Relaxed structures: Ti2SiMoC4

In Ti2SiMoC4, one C atom in 16 (next to 1 Si and 3 Ti) was replaced by B, N or Ge. All runs used one cell of 32 atoms, in which the atoms and the lattice relaxed.

Ti2SiMoC4 (P3m1), relaxed in SG4 (VASP):
{"group": "P3m1", "cell": {"a": 3.208, "c": 10.828}, "sites": [["C", "1a", 0, 0, 0.4999], ["C", "1a", 0, 0, 0.9862], ["C", "1b", "1/3", "2/3", 0.759], ["C", "1c", "2/3", "1/3", 0.2475], ["Mo", "1a", 0, 0, 0.3178], ["Si", "1a", 0, 0, 0.8104], ["Ti", "1b", "1/3", "2/3", 0.5693], ["Ti", "1c", "2/3", "1/3", 0.058]]}

B substituting for C (next to 1 Si and 3 Ti) in Ti2SiMoC4 (P3m1), 1 in 16, relaxed in r2SCAN (VASP):
{"group": "P3m1", "cell": {"a": 6.488, "c": 10.937}, "sites": [["B", "1a", 0, 0, 0.9919], ["C", "1a", 0, 0, 0.497], ["C", "1b", "1/3", "2/3", 0.2451], ["C", "1c", "2/3", "1/3", 0.7578], ["C", "3d", 0.0005, 0.5002, 0.9832], ["C", "3d", 0.1677, 0.3353, 0.7563], ["C", "3d", 0.3391, 0.1695, 0.2524], ["C", "3d", 0.5001, 0.0001, 0.5007], ["Mo", "1a", 0, 0, 0.316], ["Mo", "3d", 0.004, 0.502, 0.3199], ["Si", "1a", 0, 0, 0.8076], ["Si", "3d", 0.0004, 0.5002, 0.8105], ["Ti", "1b", "1/3", "2/3", 0.0523], ["Ti", "1c", "2/3", "1/3", 0.5695], ["Ti", "3d", 0.1663, 0.3326, 0.5689], ["Ti", "3d", 0.346, 0.173, 0.0597]]}

B substituting for C (next to 1 Si and 3 Ti) in Ti2SiMoC4 (P3m1), 1 in 16, relaxed in PBEsol (VASP):
{"group": "P3m1", "cell": {"a": 6.447, "c": 10.89}, "sites": [["B", "1a", 0, 0, 0.9921], ["C", "1a", 0, 0, 0.4963], ["C", "1b", "1/3", "2/3", 0.2445], ["C", "1c", "2/3", "1/3", 0.7575], ["C", "3d", 0, 0.5, 0.9838], ["C", "3d", 0.1676, 0.3353, 0.7561], ["C", "3d", 0.3392, 0.1696, 0.2525], ["C", "3d", 0.5001, 0.0003, 0.5002], ["Mo", "1a", 0, 0, 0.3152], ["Mo", "3d", 0.0045, 0.5022, 0.3197], ["Si", "1a", 0, 0, 0.806], ["Si", "3d", 0.0002, 0.5001, 0.8099], ["Ti", "1b", "1/3", "2/3", 0.0534], ["Ti", "1c", "2/3", "1/3", 0.5696], ["Ti", "3d", 0.1662, 0.3324, 0.5689], ["Ti", "3d", 0.3478, 0.1739, 0.0614]]}

B substituting for C (next to 1 Si and 3 Ti) in Ti2SiMoC4 (P3m1), 1 in 16, relaxed in SG4 (VASP):
{"group": "P3m1", "cell": {"a": 6.434, "c": 10.875}, "sites": [["B", "1a", 0, 0, 0.9918], ["C", "1a", 0, 0, 0.4962], ["C", "1b", "1/3", "2/3", 0.2442], ["C", "1c", "2/3", "1/3", 0.7577], ["C", "3d", 0.1676, 0.3353, 0.7563], ["C", "3d", 0.3394, 0.1697, 0.2524], ["C", "3d", 0.5001, 0.0001, 0.9834], ["C", "3d", 0.5001, 0.0003, 0.5003], ["Mo", "1a", 0, 0, 0.3151], ["Mo", "3d", 0.0046, 0.5023, 0.3198], ["Si", "1a", 0, 0, 0.8059], ["Si", "3d", 0.0002, 0.5001, 0.8098], ["Ti", "1b", "1/3", "2/3", 0.0532], ["Ti", "1c", "2/3", "1/3", 0.5699], ["Ti", "3d", 0.1662, 0.3323, 0.5692], ["Ti", "3d", 0.3479, 0.1739, 0.0614]]}

N substituting for C (next to 1 Si and 3 Ti) in Ti2SiMoC4 (P3m1), 1 in 16, relaxed in r2SCAN (VASP):
{"group": "P3m1", "cell": {"a": 6.47, "c": 10.813}, "sites": [["C", "1a", 0, 0, 0.5021], ["C", "1b", "1/3", "2/3", 0.2487], ["C", "1c", "2/3", "1/3", 0.7603], ["C", "3d", 0.166, 0.332, 0.7621], ["C", "3d", 0.3309, 0.1654, 0.245], ["C", "3d", 0.5001, 0.0002, 0.4999], ["C", "3d", 0.5007, 0.0014, 0.9891], ["Mo", "1a", 0, 0, 0.3174], ["Mo", "3d", 0.5008, 0.0015, 0.3155], ["N", "1a", 0, 0, 0.9812], ["Si", "1a", 0, 0, 0.8104], ["Si", "3d", 0.5006, 0.0011, 0.8119], ["Ti", "1b", "1/3", "2/3", 0.061], ["Ti", "1c", "2/3", "1/3", 0.5672], ["Ti", "3d", 0.1669, 0.3338, 0.5673], ["Ti", "3d", 0.3294, 0.1647, 0.0572]]}

N substituting for C (next to 1 Si and 3 Ti) in Ti2SiMoC4 (P3m1), 1 in 16, relaxed in PBEsol (VASP):
{"group": "P3m1", "cell": {"a": 6.432, "c": 10.766}, "sites": [["C", "1a", 0, 0, 0.5021], ["C", "1b", "1/3", "2/3", 0.2491], ["C", "1c", "2/3", "1/3", 0.7597], ["C", "3d", 0.1661, 0.3323, 0.7614], ["C", "3d", 0.3306, 0.1653, 0.2454], ["C", "3d", 0.5001, 0.0002, 0.4994], ["C", "3d", 0.5007, 0.0014, 0.9895], ["Mo", "1a", 0, 0, 0.3178], ["Mo", "3d", 0.5009, 0.0017, 0.3153], ["N", "1a", 0, 0, 0.9816], ["Si", "1a", 0, 0, 0.8096], ["Si", "3d", 0.5005, 0.0011, 0.8112], ["Ti", "1b", "1/3", "2/3", 0.0617], ["Ti", "1c", "2/3", "1/3", 0.5674], ["Ti", "3d", 0.167, 0.334, 0.5676], ["Ti", "3d", 0.3288, 0.1644, 0.0578]]}

N substituting for C (next to 1 Si and 3 Ti) in Ti2SiMoC4 (P3m1), 1 in 16, relaxed in SG4 (VASP):
{"group": "P3m1", "cell": {"a": 6.42, "c": 10.751}, "sites": [["C", "1a", 0, 0, 0.5022], ["C", "1b", "1/3", "2/3", 0.2492], ["C", "1c", "2/3", "1/3", 0.7599], ["C", "3d", 0.1661, 0.3323, 0.7617], ["C", "3d", 0.3305, 0.1652, 0.2452], ["C", "3d", 0.5001, 0.0002, 0.4994], ["C", "3d", 0.5006, 0.0013, 0.9891], ["Mo", "1a", 0, 0, 0.318], ["Mo", "3d", 0.5009, 0.0019, 0.3155], ["N", "1a", 0, 0, 0.9812], ["Si", "1a", 0, 0, 0.8094], ["Si", "3d", 0.5005, 0.0011, 0.811], ["Ti", "1b", "1/3", "2/3", 0.0618], ["Ti", "1c", "2/3", "1/3", 0.5676], ["Ti", "3d", 0.167, 0.334, 0.568], ["Ti", "3d", 0.3287, 0.1643, 0.0576]]}

Ge substituting for C (next to 1 Si and 3 Ti) in Ti2SiMoC4 (P3m1), 1 in 16, relaxed in r2SCAN (VASP):
{"group": "P3m1", "cell": {"a": 6.54, "c": 11.053}, "sites": [["C", "1a", 0, 0, 0.5006], ["C", "1b", "1/3", "2/3", 0.245], ["C", "1c", "2/3", "1/3", 0.7578], ["C", "3d", 0.1707, 0.3414, 0.7523], ["C", "3d", 0.3386, 0.1693, 0.2584], ["C", "3d", 0.5005, 0.0009, 0.9839], ["C", "3d", 0.5006, 0.0011, 0.5011], ["Ge", "1a", 0, 0, 0.9812], ["Mo", "1a", 0, 0, 0.3198], ["Mo", "3d", 0.0057, 0.5028, 0.3213], ["Si", "1a", 0, 0, 0.7732], ["Si", "3d", 0.5011, 0.0022, 0.8107], ["Ti", "1b", "1/3", "2/3", 0.0543], ["Ti", "1c", "2/3", "1/3", 0.5674], ["Ti", "3d", 0.1681, 0.3362, 0.5651], ["Ti", "3d", 0.3752, 0.1876, 0.0715]]}

Ge substituting for C (next to 1 Si and 3 Ti) in Ti2SiMoC4 (P3m1), 1 in 16, relaxed in PBEsol (VASP):
{"group": "P3m1", "cell": {"a": 6.493, "c": 11.003}, "sites": [["C", "1a", 0, 0, 0.5035], ["C", "1b", "1/3", "2/3", 0.2442], ["C", "1c", "2/3", "1/3", 0.7579], ["C", "3d", 0.1713, 0.3427, 0.7522], ["C", "3d", 0.3369, 0.1685, 0.2592], ["C", "3d", 0.5007, 0.0013, 0.985], ["C", "3d", 0.501, 0.002, 0.5003], ["Ge", "1a", 0, 0, 0.9756], ["Mo", "1a", 0, 0, 0.3218], ["Mo", "3d", 0.0063, 0.5031, 0.3209], ["Si", "1a", 0, 0, 0.7648], ["Si", "3d", 0.5013, 0.0025, 0.8109], ["Ti", "1b", "1/3", "2/3", 0.0554], ["Ti", "1c", "2/3", "1/3", 0.5678], ["Ti", "3d", 0.169, 0.3379, 0.5652], ["Ti", "3d", 0.3744, 0.1872, 0.0733]]}

Ge substituting for C (next to 1 Si and 3 Ti) in Ti2SiMoC4 (P3m1), 1 in 16, relaxed in SG4 (VASP):
{"group": "P3m1", "cell": {"a": 6.476, "c": 10.992}, "sites": [["C", "1a", 0, 0, 0.5065], ["C", "1b", "1/3", "2/3", 0.244], ["C", "1c", "2/3", "1/3", 0.7584], ["C", "3d", 0.1718, 0.3436, 0.7526], ["C", "3d", 0.3352, 0.1676, 0.2593], ["C", "3d", 0.5009, 0.0018, 0.9851], ["C", "3d", 0.5012, 0.0025, 0.5], ["Ge", "1a", 0, 0, 0.9704], ["Mo", "1a", 0, 0, 0.3244], ["Mo", "3d", 0.0059, 0.503, 0.3208], ["Si", "1a", 0, 0, 0.7598], ["Si", "3d", 0.5014, 0.0028, 0.8114], ["Ti", "1b", "1/3", "2/3", 0.0554], ["Ti", "1c", "2/3", "1/3", 0.5683], ["Ti", "3d", 0.1698, 0.3395, 0.5657], ["Ti", "3d", 0.3723, 0.1861, 0.0736]]}
